HfSi3Ge4 (R3m)

This crystal was derived from SnSi3Ge4 (R3m; itself made from SiGe by substitution) by replacing Sn by Hf.

VASP relaxed the cell in PBE, with PBE PAW potentials (Si, Ge_d, Hf_pv), a 500 eV cutoff, Gaussian smearing of 0.1 eV. A copy was also relaxed with the machine-learned potential MACE-MPA-0.

Computing times, on virtual CPUs of a shared server
Method | k-points | One run
PBE (VASP) | 11×11×11 | 2.8 min on 8 CPUs
MACE-MPA-0 | n/a | under 1 s on 1 CPU
One run is the wall time to compute the 8-atom cell from scratch, at fixed geometry with those k-points, plus any analysis of its bands, orbitals and charges, which differs between methods.

A machine-learned potential finds that this structure, once disturbed, distorts and gains at least 104 meV per atom.

The crystal is trigonal, R3m (No. 160, hexagonal axes), with a = 3.993 Å, c = 40.849 Å. Its sites are Si 3a (0, 0, 0.9959), 3a (0, 0, 0.2505), 3a (0, 0, 0.5050); Ge 3a (0, 0, 0.3100), 3a (0, 0, 0.5644), 3a (0, 0, 0.8181), 3a (0, 0, 0.0549); Hf 3a (0, 0, 0.7513). Hf has 4 Ge at 2.61 to 2.73 Å; Si has 4 Ge at 2.41 to 2.45 Å.

Band gap (eV): PBE gives 0.11
Formation energy (eV/atom): PBE gives 0.177, MACE-MPA-0 gives 0.159
Volume per atom (Å³): PBE gives 23.50, MACE-MPA-0 gives 22.82

The tight-binding model GFN1-xTB has no result, as it failed a test of convergence.

At 0 K, MACE-MPA-0 finds a vibration that is very soft or unstable. In PBE it is unstable against its elements.